Ba6FeCoC8 (P-1)

Ba6FeCoC8 was modelled from Ca3CoC4 (C2/m) by replacing Ca by Ba, then replacing 50% of the Co by Fe in an ordered pattern.

How was it computed?
We optimised the atoms and lattice with plane-wave PBEsol in our DFT code, keeping the symmetry. We then ran the hybrid HSE06 (our DFT code) on the result. For comparison we relaxed it with the machine-learned potential PET-OMat-S.

Computing times, on virtual CPUs of a shared AMD EPYC server
Method | k-points | One run
PBEsol (our DFT code) | 5×5×4 | 1.8 min on 2 CPUs
r2SCAN (VASP) | 5×5×4 | not given
HSE06 (our DFT code) | 5×5×4 | 5.6 min on 12 CPUs
HSE12 (our DFT code) | 5×5×4 | 4.2 min on 12 CPUs
PET-OMat-S | n/a | under 1 s on 1 CPU
PBEsol+DMFT (w2dynamics) | 6×6×4 | not given
One run is the wall time to compute the 16-atom cell from scratch, at fixed geometry with those k-points, plus any analysis of its bands, orbitals and charges, which differs between methods. DMFT's k-points and times are for primitive cells, which can have fewer atoms, and one run covers its bands and all the iterations of its loop.

The formation energy's elemental references include diamond-cubic C. HSE06 tends to make a metal's bands too wide and its moments too large, so a GGA is often nearer to measurement. The spins were started parallel, and another order may lie lower.

Where are the atoms?
The crystal is triclinic (P-1). Its primitive cell in POSCAR format:
Ba6FeCoC8
1.0
-0.5137 -3.9693 4.7674
0.5191 -3.9737 -4.7707
8.4826 1.98 -0.4173
C Ba Fe Co
8 6 1 1
Direct
0.5614 0.7845 0.6919
0.0632 0.2825 0.6889
0.9368 0.7175 0.3111
0.4386 0.2155 0.3081
0.5295 0.8789 0.8167
0.031 0.3765 0.8142
0.969 0.6235 0.1858
0.4705 0.1211 0.1833
0 0 0
0.5 0.5 0
0.4453 0.7261 0.3439
0.9463 0.2256 0.3434
0.0537 0.7744 0.6566
0.5547 0.2739 0.6561
0 0.5 0
0.5 0 0

What is known of its stability?
At 0 K, PBEsol finds a vibration that is very soft or unstable. In PBEsol it is unstable against its elements.

What does the calculation predict?
Method | Formation energy (eV/atom) | Spin moment per atom (μB) | Volume per atom (Å³) | Bulk modulus (GPa)
PBEsol | 0.045 | 0.07 | 19.98 | n/a
HSE06 | n/a | 0.10 | n/a | n/a
PET-OMat-S | 0.033 | n/a | 21.54 | 38

It has no band gap in PBEsol. It has none in HSE06 or HSE12 either. r2SCAN-L in the program VASP has no result, as it failed a test of convergence. Dynamical mean-field theory (PBEsol+DMFT in w2dynamics; U = 7.3 eV and J = 0.88 eV on Co d; U = 6.6 eV and J = 0.82 eV on Fe d) describes the paramagnet at 600 K. Such results depend on U and J. The paramagnet is a metal whose quasiparticles are damped, so its mass enhancement is rough. It has a mass enhancement of 2.5 and unscreened d moments of up to 1.2 μB.